Crystal record: ScIr2NiB (P4/mmm)

The starting structure is a calculated one from the Alexandria database (agm001639992).

How was it computed?
Our DFT code relaxed the cell in r2SCAN, with our DFT code's soft PAW datasets, plane waves to 500 eV, Gaussian smearing of 0.1 eV. A copy was also relaxed with the hybrid HSE06 (our DFT code), PBEsol (our DFT code) and the machine-learned potential SevenNet-0.

Computing times, on virtual CPUs of a shared AMD EPYC server
Method | k-points | One run
r2SCAN (our DFT code) | 9×9×9 | 36 s on 1 CPU
r2SCAN (GPAW) | 9×9×9 | not given
PBEsol (our DFT code) | 9×9×9 | 32 s on 1 CPU
r2SCAN (our DFT code, second run) | 9×9×9 | 26 s on 1 CPU
HSEsol (our DFT code) | 7×7×7 | 46 s on 2 CPUs
HSE06 (our DFT code) | 7×7×7 | 48 s on 2 CPUs
SevenNet-0 | n/a | under 1 s on 1 CPU
PBEsol+DMFT (w2dynamics) | 14×14×14 | not given
One run is the wall time to compute the 5-atom cell from scratch, at fixed geometry with those k-points, plus any analysis of its bands, orbitals and charges, which differs between methods. DMFT's k-points and times are for primitive cells, which can have fewer atoms, and one run covers its bands and all the iterations of its loop.

The properties listed below are for a state with no moment on Ni. HSE06 tends to make a metal's bands too wide and its moments too large, so a GGA is often nearer to measurement. The density of states is a broadened average over interpolated bands, and can be 20% or more from the value at the Fermi level itself.

What does the calculation predict?
Property | r2SCAN | HSE06 | PBEsol | SevenNet-0
Formation energy (eV/atom) | −0.687 | −0.776 | −0.634 | −0.625
Volume per atom (Å³) | 13.21 | 13.12 | 13.05 | 13.95
Bulk modulus (GPa) | n/a | n/a | 231 | 184
Density of states at E_F (states/eV per atom) | 0.18 | 0.10 | 0.19 | n/a
Shear modulus (GPa) | n/a | n/a | 103 | 38
Debye temperature from elasticity (K) | n/a | n/a | 402 | 250
Highest phonon at Γ (cm⁻¹) | n/a | 646 | 660 | 556

It has no band gap in r2SCAN, and the states at the Fermi level are mainly Ni d and Ir d. It has none in HSEsol or HSE06 either. Dynamical mean-field theory (PBEsol+DMFT in w2dynamics; U = 8.5 eV and J = 0.93 eV on Ni d) describes the paramagnet at 600 K. Such results depend on U and J. The paramagnet is a Fermi liquid. It has a mass enhancement of 1.2 and no large unscreened d moment.

What is known of its stability?
At 0 K, PBEsol finds no imaginary vibration at the zone centre, though SevenNet-0 finds it unstable, with imaginary vibration at the zone centre (down to 72i cm⁻¹).

Where are the atoms?
The crystal is tetragonal, P4/mmm (No. 123), with a = 4.111 Å, c = 3.909 Å. Its sites are B 1d (1/2, 1/2, 1/2); Sc 1a (0, 0, 0); Ni 1c (1/2, 1/2, 0); Ir 2e (0, 1/2, 1/2).